Bi3Se2S (P-3m1)

The starting structure is that of BiSe (Fm-3m), with 1/3 of the Se replaced by S in one ordered arrangement.

PBEsol: plane-wave DFT (VASP), gave the structure
MACE-MPA-0: machine-learned potential, relaxed for itself

Computing times, on virtual CPUs of a shared server
Method | k-points | One run
PBEsol (VASP) | 9×9×4 | 86 s on 1 CPU
MACE-MPA-0 | n/a | under 1 s on 1 CPU
One run is the wall time to compute the 6-atom cell from scratch, at fixed geometry with those k-points, plus any analysis of its bands, orbitals and charges, which differs between methods.

The density of states is a broadened average over interpolated bands, and can be 20% or more from the value at the Fermi level itself. PBEsol: This metal's shear constants change too much with the k-mesh or smearing to give. The formation energy's elemental references include the S8 molecule.

{"space_group": "P-3m1 (No. 164)", "abc_angstrom": [4.515, 4.515, 8.846], "angles": [90, 90, 120], "sites": [["S", "1b", 0, 0, 0.5], ["Se", "2d", 0.6667, 0.3333, 0.1712], ["Bi", "2d", 0.3333, 0.6667, 0.3509], ["Bi", "1a", 0, 0, 0]]}

Method | Formation energy (eV/atom) | Volume per atom (Å³) | Density of states at E_F (states/eV per atom) | Highest phonon at Γ (cm⁻¹)
PBEsol | −0.198 | 26.02 | 0.48 | 194
MACE-MPA-0 | −0.179 | 27.77 | n/a | 150

It has no band gap in PBEsol, and the states at the Fermi level are mainly Bi p. With 12×12×6 k-points in place of 9×9×4, PBEsol gives a density of states at E_F of 0.54 states/eV per atom.

At 0 K, MACE-MPA-0 finds almost no stiffness against one strain.